Relaxed structures: HfZrO4

Films of HfZrO4 with (100) faces were cut to different thicknesses. Each has the bulk's composition, and bare surfaces. Indices refer to the conventional cell of the ordered crystal (P21). The in-plane lattice was held at the bulk's, and all atoms relaxed.

The (100) surface of HfZrO4 (P21), 5.0 Å film, relaxed in PBEsol (Quantum ESPRESSO):
12
Lattice="5.1936 0 0 0 5.2791 0 0 0 17.3444" pbc="T T F"
O 4.222 2.025 6.578
O 3.592 4.674 6.58
Zr 2.998 3.103 7.597
Hf 4.797 0.469 7.663
O 1.336 1.821 8.232
O 1.232 4.484 8.234
O 3.829 1.646 9.11
O 3.933 4.309 9.112
Hf 2.2 0.382 9.682
Zr 0.402 3.027 9.747
O 0.995 1.456 10.764
O 1.625 4.105 10.766

The (100) surface of HfZrO4 (P21), 10.1 Å film, relaxed in PBEsol (Quantum ESPRESSO):
24
Lattice="5.1936 0 0 0 5.2791 0 0 0 22.3762" pbc="T T F"
O 4.253 2.043 6.561
O 3.581 4.688 6.557
Hf 4.83 0.469 7.64
Zr 2.975 3.106 7.56
O 1.342 1.8 8.343
O 1.229 4.464 8.345
O 3.843 1.657 9.033
O 3.921 4.312 9.033
Hf 2.319 0.388 9.789
Zr 0.272 3.034 9.783
O 0.83 1.265 10.824
O 1.765 3.912 10.815
O 3.427 0.437 11.553
O 4.362 3.069 11.562
Hf 4.916 1.314 12.587
Zr 2.869 3.947 12.593
O 1.246 0.045 13.343
O 1.325 2.669 13.344
O 3.826 2.517 14.031
O 3.939 5.181 14.033
Hf 2.233 1.233 14.736
Zr 0.378 3.875 14.817
O 0.984 2.293 15.819
O 1.657 4.938 15.815

The (100) surface of HfZrO4 (P21), 15.1 Å film, relaxed in PBEsol (Quantum ESPRESSO):
36
Lattice="5.1936 0 0 0 5.2791 0 0 0 27.408" pbc="T T F"
O 3.584 4.678 6.549
O 4.251 2.032 6.553
Hf 4.834 0.46 7.631
Zr 2.974 3.097 7.551
O 1.344 1.791 8.341
O 1.229 4.455 8.343
O 3.85 1.651 9.025
O 3.918 4.305 9.024
Hf 2.33 0.383 9.786
Zr 0.262 3.028 9.78
O 0.847 1.265 10.828
O 1.755 3.911 10.817
O 3.432 0.435 11.541
O 4.367 3.069 11.554
Hf 4.952 1.308 12.582
Zr 2.832 3.943 12.584
O 1.245 0.027 13.435
O 1.332 2.649 13.436
O 3.842 2.525 13.973
O 3.929 5.183 13.972
Hf 2.355 1.244 14.826
Zr 0.235 3.888 14.824
O 0.835 2.118 15.867
O 1.77 4.762 15.854
O 3.443 1.288 16.58
O 4.352 3.921 16.591
Hf 4.927 2.17 17.622
Zr 2.859 4.804 17.628
O 1.253 0.902 18.383
O 1.321 3.526 18.384
O 3.941 0.762 19.067
O 3.825 3.377 19.065
Hf 2.237 2.092 19.777
Zr 0.377 4.735 19.857
O 1.655 0.521 20.855
O 0.987 3.154 20.859
